Relaxed structures: Y2Pd4ZnSi3

In Y2Pd4ZnSi3, one Zn atom in 4 was replaced by Ag, Cd or Au. All runs used one cell of 40 atoms, in which the atoms and the lattice relaxed.

Y2Pd4ZnSi3 (P-4m2), relaxed in r2SCAN:
{"group": "P-4m2", "cell": {"a": 4.157, "c": 10.015}, "sites": [["Pd", "1a", 0, 0, 0], ["Pd", "1b", 0.5, 0.5, 0], ["Pd", "2g", 0, 0.5, 0.6345], ["Si", "1d", 0, 0, 0.5], ["Si", "2g", 0, 0.5, 0.869], ["Y", "2g", 0, 0.5, 0.2513], ["Zn", "1c", 0.5, 0.5, 0.5]]}

Y2Pd4ZnSi3 (P-4m2), relaxed in PBEsol:
{"group": "P-4m2", "cell": {"a": 4.126, "c": 9.967}, "sites": [["Pd", "1a", 0, 0, 0], ["Pd", "1b", 0.5, 0.5, 0], ["Pd", "2g", 0, 0.5, 0.6348], ["Si", "1d", 0, 0, 0.5], ["Si", "2g", 0, 0.5, 0.8687], ["Y", "2g", 0, 0.5, 0.2518], ["Zn", "1c", 0.5, 0.5, 0.5]]}

Ag substituting for Zn in Y2Pd4ZnSi3 (P-4m2), 1 in 4, relaxed in r2SCAN:
{"group": "I-4m2", "cell": {"a": 8.332, "c": 20.089}, "sites": [["Ag", "2c", 0, 0.5, 0.25], ["Pd", "2a", 0, 0, 0], ["Pd", "2b", 0, 0, 0.5], ["Pd", "4f", 0, 0.5, 0.0008], ["Pd", "8g", 0.2496, 0.2496, 0.5], ["Pd", "8i", 0, 0.2375, 0.18], ["Pd", "8i", 0, 0.2503, 0.6825], ["Si", "8h", 0.2492, 0.2508, 0.25], ["Si", "8i", 0, 0.2494, 0.0644], ["Si", "8i", 0, 0.2498, 0.5655], ["Y", "8i", 0, 0.2511, 0.3744], ["Y", "8i", 0, 0.2533, 0.8746], ["Zn", "2d", 0, 0.5, 0.75], ["Zn", "4e", 0, 0, 0.2526]]}

Ag substituting for Zn in Y2Pd4ZnSi3 (P-4m2), 1 in 4, relaxed in PBEsol:
{"group": "I-4m2", "cell": {"a": 8.26, "c": 20.028}, "sites": [["Ag", "2c", 0, 0.5, 0.25], ["Pd", "2a", 0, 0, 0], ["Pd", "2b", 0, 0, 0.5], ["Pd", "4f", 0, 0.5, 0.0004], ["Pd", "8g", 0.2493, 0.2493, 0.5], ["Pd", "8i", 0, 0.2377, 0.1796], ["Pd", "8i", 0, 0.2502, 0.6825], ["Si", "8h", 0.2485, 0.2515, 0.25], ["Si", "8i", 0, 0.2497, 0.0643], ["Si", "8i", 0, 0.2497, 0.5658], ["Y", "8i", 0, 0.2517, 0.3741], ["Y", "8i", 0, 0.2534, 0.8744], ["Zn", "2d", 0, 0.5, 0.75], ["Zn", "4e", 0, 0, 0.2525]]}

Cd substituting for Zn in Y2Pd4ZnSi3 (P-4m2), 1 in 4, relaxed in r2SCAN:
{"group": "I-4m2", "cell": {"a": 8.325, "c": 20.181}, "sites": [["Cd", "2c", 0, 0.5, 0.25], ["Pd", "2a", 0, 0, 0], ["Pd", "2b", 0, 0, 0.5], ["Pd", "4f", 0, 0.5, 0.0004], ["Pd", "8g", 0.2499, 0.2499, 0], ["Pd", "8i", 0, 0.2374, 0.1799], ["Pd", "8i", 0, 0.2506, 0.6818], ["Si", "8h", 0.2485, 0.2515, 0.75], ["Si", "8i", 0, 0.2499, 0.5652], ["Si", "8i", 0, 0.2502, 0.0645], ["Y", "8i", 0, 0.249, 0.3759], ["Y", "8i", 0, 0.2528, 0.8749], ["Zn", "2d", 0, 0.5, 0.75], ["Zn", "4e", 0, 0, 0.2529]]}

Cd substituting for Zn in Y2Pd4ZnSi3 (P-4m2), 1 in 4, relaxed in PBEsol:
{"group": "I-4m2", "cell": {"a": 8.258, "c": 20.103}, "sites": [["Cd", "2c", 0, 0.5, 0.25], ["Pd", "2a", 0, 0, 0], ["Pd", "2b", 0, 0, 0.5], ["Pd", "4f", 0, 0.5, 0.0004], ["Pd", "8g", 0.25, 0.25, 0.5], ["Pd", "8i", 0, 0.2372, 0.1799], ["Pd", "8i", 0, 0.2508, 0.6816], ["Si", "8h", 0.2486, 0.2514, 0.75], ["Si", "8i", 0, 0.2498, 0.5653], ["Si", "8i", 0, 0.2502, 0.0647], ["Y", "8i", 0, 0.2496, 0.3755], ["Y", "8i", 0, 0.2529, 0.8748], ["Zn", "2d", 0, 0.5, 0.75], ["Zn", "4e", 0, 0, 0.2531]]}

Au substituting for Zn in Y2Pd4ZnSi3 (P-4m2), 1 in 4, relaxed in r2SCAN:
{"group": "I-4m2", "cell": {"a": 8.324, "c": 20.139}, "sites": [["Au", "2c", 0, 0.5, 0.25], ["Pd", "2a", 0, 0, 0], ["Pd", "2b", 0, 0, 0.5], ["Pd", "4f", 0, 0.5, 0.0008], ["Pd", "8g", 0.2492, 0.2492, 0.5], ["Pd", "8i", 0, 0.2358, 0.1788], ["Pd", "8i", 0, 0.2492, 0.6826], ["Si", "8h", 0.2488, 0.2511, 0.25], ["Si", "8i", 0, 0.2492, 0.0638], ["Si", "8i", 0, 0.2497, 0.5656], ["Y", "8i", 0, 0.2531, 0.3735], ["Y", "8i", 0, 0.2541, 0.8747], ["Zn", "2d", 0, 0.5, 0.75], ["Zn", "4e", 0, 0, 0.252]]}

Au substituting for Zn in Y2Pd4ZnSi3 (P-4m2), 1 in 4, relaxed in PBEsol:
{"group": "I-4m2", "cell": {"a": 8.252, "c": 20.078}, "sites": [["Au", "2c", 0, 0.5, 0.25], ["Pd", "2a", 0, 0, 0], ["Pd", "2b", 0, 0, 0.5], ["Pd", "4f", 0, 0.5, 0.0004], ["Pd", "8g", 0.2489, 0.2489, 0.5], ["Pd", "8i", 0, 0.236, 0.1784], ["Pd", "8i", 0, 0.2492, 0.6826], ["Si", "8h", 0.248, 0.252, 0.25], ["Si", "8i", 0, 0.2494, 0.0637], ["Si", "8i", 0, 0.2496, 0.566], ["Y", "8i", 0, 0.2535, 0.3734], ["Y", "8i", 0, 0.2543, 0.8745], ["Zn", "2d", 0, 0.5, 0.75], ["Zn", "4e", 0, 0, 0.2519]]}
